Computed properties of LaScGaN3 (I4mm)

LaScGaN3 was derived from YScInN3 (I4mm; itself made from ScN by substitution) by replacing In by Ga, then replacing Y by La.

How was it computed?
Structure relaxed by PBEsol in the program VASP. Relaxed separately: the machine-learned potential PET-OMAD-S.

Computing times, on virtual CPUs of a shared server
Method | k-points | One run
PBEsol (VASP) | 9×9×9 | 3.4 min on 1 CPU
PET-OMAD-S | n/a | under 1 s on 1 CPU
One run is the wall time to compute the 6-atom cell from scratch, at fixed geometry with those k-points, plus any analysis of its bands, orbitals and charges, which differs between methods.

A machine-learned potential finds that this structure, once disturbed, distorts and gains at least 105 meV per atom.

Where are the atoms?
{"space_group": "I4mm (No. 107)", "abc_angstrom": [3.248, 3.248, 15.201], "angles": [90, 90, 90], "sites": [["N", "2a", 0, 0, 0.1574], ["N", "2a", 0, 0, 0.8664], ["N", "2a", 0, 0, 0.512], ["Sc", "2a", 0, 0, 0.0028], ["La", "2a", 0, 0, 0.3233], ["Ga", "2a", 0, 0, 0.6381]]}

La has 5 N at 2.39 to 2.52 Å; Sc has 6 N at 2.07 to 2.35 Å; Ga has 5 N at 1.92 to 2.32 Å.

What does the calculation predict?
Property | PBEsol | PET-OMAD-S
Band gap (eV) | 0.14 | n/a
Formation energy (eV/atom) | −1.047 | −0.989
Volume per atom (Å³) | 13.36 | 13.30

What is known of its stability?
At 0 K, PET-OMAD-S finds it unstable, with imaginary vibration at the zone centre (down to 177i cm⁻¹).